Relaxed structures: Pb5SSe3Te

One point defect at a time was put into Pb5SSe3Te: Se vacancy (site 1 of 3); Pb-on-Se antisite (site 3 of 3). The perfect cell has 30 atoms. Its lattice was held, and the atoms relaxed.

Pb5SSe3Te (Cm), relaxed in r2SCAN (VASP):
{"group": "Cm", "cell": {"a": 7.605, "b": 4.391, "c": 18.088, "beta": 98.06}, "sites": [["Pb", "2a", 0.0016, 0, 0.005], ["Pb", "2a", 0.1024, 0.5, 0.8074], ["Pb", "2a", 0.195, 0, 0.5841], ["Pb", "2a", 0.3002, 0.5, 0.4012], ["Pb", "2a", 0.401, 0, 0.2031], ["S", "2a", 0.4978, 0, 0.4928], ["Se", "2a", 0.1005, 0, 0.3018], ["Se", "2a", 0.2011, 0.5, 0.1036], ["Se", "2a", 0.3017, 0, 0.9056], ["Te", "2a", 0.3987, 0.5, 0.6955]]}

Pb5SSe3Te (Cm), relaxed in PBEsol (VASP):
{"group": "Cm", "cell": {"a": 7.507, "b": 4.334, "c": 17.861, "beta": 98.05}, "sites": [["Pb", "2a", 0.0016, 0, 0.0051], ["Pb", "2a", 0.1024, 0.5, 0.8075], ["Pb", "2a", 0.1949, 0, 0.5836], ["Pb", "2a", 0.3003, 0.5, 0.4013], ["Pb", "2a", 0.401, 0, 0.2031], ["S", "2a", 0.4978, 0, 0.4928], ["Se", "2a", 0.1005, 0, 0.3019], ["Se", "2a", 0.2011, 0.5, 0.1037], ["Se", "2a", 0.3017, 0, 0.9056], ["Te", "2a", 0.3987, 0.5, 0.6954]]}

A neutral Se vacancy (site 1 of 3) in Pb5SSe3Te (Cm), 30-atom cell, relaxed in r2SCAN (VASP):
29
Lattice="0 -7.6046 0 -6.5858 3.8023 0 2.1953 -1.2674 -17.9093" pbc="T T T"
Pb -0.129 -5.141 -17.902
Pb -2.199 -1.12 -17.902
Se -2.198 -3.792 -16.094
Se -4.4 -0.003 -16.094
Se -0.007 0.004 -16.084
Pb -2.186 1.262 -14.369
Pb -4.396 -2.54 -14.334
Pb 0.001 -2.528 -14.334
Se 0.006 -5.067 -12.497
Se -2.195 -1.274 -12.497
Se -4.414 2.548 -12.503
Pb -2.195 -3.793 -10.757
Pb -4.398 -0.005 -10.757
Pb 0.013 -0.008 -10.774
S -4.384 -2.532 -9.035
S 0.001 -2.542 -9.035
S -2.221 1.282 -9.01
Pb -0.007 -5.069 -7.457
Pb -2.199 -1.262 -7.457
Pb -4.378 2.528 -7.419
Te -2.179 -3.791 -5.365
Te -4.392 -0.019 -5.365
Te -0.022 0.013 -5.336
Pb -4.39 -2.528 -3.393
Pb -0.005 -2.539 -3.393
Pb -2.183 1.261 -3.402
Se -0.005 -5.085 -1.647
Se -2.185 -1.256 -1.647
Pb -6.415 3.704 -0.042

A neutral Se vacancy (site 1 of 3) in Pb5SSe3Te (Cm), 30-atom cell, relaxed in PBEsol (VASP):
29
Lattice="0 -7.5067 0 -6.501 3.7533 0 2.167 -1.2511 -17.6854" pbc="T T T"
Pb -0.079 -5.049 -17.674
Pb -2.168 -1.16 -17.674
Se -2.168 -3.709 -15.915
Se -4.373 -0.022 -15.915
Se 0.043 -0.025 -15.925
Pb -2.166 1.25 -14.171
Pb -4.337 -2.504 -14.126
Pb 0 -2.498 -14.126
Se -0.009 -5.01 -12.355
Se -2.167 -1.241 -12.355
Se -4.323 2.496 -12.369
Pb -2.168 -3.748 -10.599
Pb -4.339 -0.002 -10.599
Pb 0.004 -0.002 -10.604
S -4.331 -2.508 -8.934
S 0.006 -2.503 -8.934
S -2.175 1.256 -8.926
Pb -0.001 -5.008 -7.365
Pb -2.165 -1.248 -7.365
Pb -4.34 2.506 -7.291
Te -2.138 -3.74 -5.308
Te -4.331 -0.032 -5.308
Te -0.034 0.02 -5.286
Pb -4.328 -2.543 -3.345
Pb 0.038 -2.487 -3.345
Pb -2.221 1.282 -3.323
Se -0.008 -5.021 -1.656
Se -2.157 -1.236 -1.656
Pb -6.408 3.7 -0.003

A neutral Pb-on-Se antisite (site 3 of 3) in Pb5SSe3Te (Cm), 30-atom cell, spin-polarized, relaxed in r2SCAN (VASP):
30
Lattice="0 -7.6046 0 -6.5858 3.8023 0 2.1953 -1.2674 -17.9093" pbc="T T T"
Pb 2.152 -8.771 -17.899
Pb -0.11 -5.083 -17.899
Pb -2.147 -1.295 -17.791
Se 0.007 -7.575 -16.051
Se -2.217 -3.823 -16.051
Pb -4.397 0.004 -16.049
Pb -0.042 -2.511 -14.295
Pb -2.063 -6.337 -14.204
Pb -4.324 -2.649 -14.204
Se -4.399 -5.063 -12.473
Se -0.01 -5.066 -12.473
Se -2.279 -1.219 -12.431
Pb -2.163 -3.808 -10.698
Pb -4.36 -0.018 -10.706
Pb 0.02 -0.025 -10.698
S -2.204 -6.312 -9.071
S -4.417 -2.54 -9.071
S -0.031 -2.517 -9.058
Pb 0.007 -5.07 -7.455
Pb -4.387 2.529 -7.455
Pb -2.192 -1.269 -7.447
Te 0.004 -7.601 -5.46
Te -2.197 -3.808 -5.46
Te -4.385 -0.003 -5.475
Pb -4.388 -2.52 -3.484
Pb -0.01 -2.529 -3.467
Pb -2.207 1.257 -3.484
Se -2.128 -1.306 -1.767
Se -4.394 -5.056 -1.715
Se -0.013 -5.074 -1.715

A neutral Pb-on-Se antisite (site 3 of 3) in Pb5SSe3Te (Cm), 30-atom cell, spin-polarized, relaxed in PBEsol (VASP) (doubtful):
30
Lattice="0 -7.5067 0 -6.501 3.7533 0 2.167 -1.2511 -17.6854" pbc="T T T"
Pb 2.128 -8.689 -17.643
Pb -0.079 -5.006 -17.643
Pb -2.098 -1.291 -17.599
Pb -4.324 -0.005 -15.855
Se 0.012 -7.472 -15.841
Se -2.191 -3.78 -15.841
Pb -0.055 -2.471 -14.118
Pb -2.095 -6.253 -14.044
Pb -4.301 -2.566 -14.044
Se -4.339 -4.977 -12.308
Se -0.027 -5.014 -12.308
Se -2.153 -1.259 -12.276
Pb 0.01 -7.511 -10.564
Pb -2.158 -3.76 -10.564
Pb -4.324 -0.006 -10.59
S -4.342 -2.47 -8.953
S -2.199 1.241 -8.953
S 0.03 -2.519 -8.947
Pb 0.001 -5.002 -7.369
Pb -2.163 -1.253 -7.37
Pb -4.335 2.501 -7.369
Te -2.161 -3.744 -5.39
Te -4.33 -0.002 -5.416
Te -0.005 -0.01 -5.39
Pb -2.173 -6.245 -3.43
Pb -4.346 -2.503 -3.43
Pb 0.003 -2.504 -3.428
Se -4.328 -4.994 -1.689
Se -0.006 -5.015 -1.689
Se -2.16 -1.255 -1.744
